Monoclinic ZrTiMoSi6 from first principles

The starting structure is that of Ti2MoSi6 (C222), with 1/2 of the Ti replaced by Zr in one ordered arrangement.

Structure relaxed by PBEsol in the program VASP. Relaxed separately: the machine-learned potential MACE-MPA-0.

Computing times, on virtual CPUs of a shared server
Method | k-points | One run
PBEsol (VASP) | 8×5×8 | not given
TPSS (Quantum ESPRESSO) | 8×5×8 | 5.1 min on 8 CPUs
MACE-MPA-0 | n/a | under 1 s on 1 CPU
One run is the wall time to compute the 9-atom cell from scratch, at fixed geometry with those k-points, plus any analysis of its bands, orbitals and charges, which differs between methods.

The density of states is a broadened average over interpolated bands, and can be 20% or more from the value at the Fermi level itself.

{"space_group": "P2 (No. 3)", "abc_angstrom": [4.755, 6.577, 4.757], "angles": [90, 119.43, 90], "sites": [["Si", "2e", 0.1593, 0.006, 0.3305], ["Si", "2e", 0.3145, 0.3259, 0.1532], ["Si", "2e", 0.1574, 0.668, 0.8403], ["Ti", "1b", 0, 0.3349, 0.5], ["Zr", "1d", 0.5, 0.6658, 0.5], ["Mo", "1c", 0.5, 0.9996, 0]]}

At 0 K, MACE-MPA-0 finds no imaginary vibration in a supercell of 72 atoms.

Formation energy (eV/atom): PBEsol gives −0.616, MACE-MPA-0 gives −0.489
Volume per atom (Å³): PBEsol gives 14.40, MACE-MPA-0 gives 14.65
Bulk modulus (GPa): MACE-MPA-0 gives 189
Density of states at E_F (states/eV per atom): PBEsol gives 0.27

It has no band gap in PBEsol.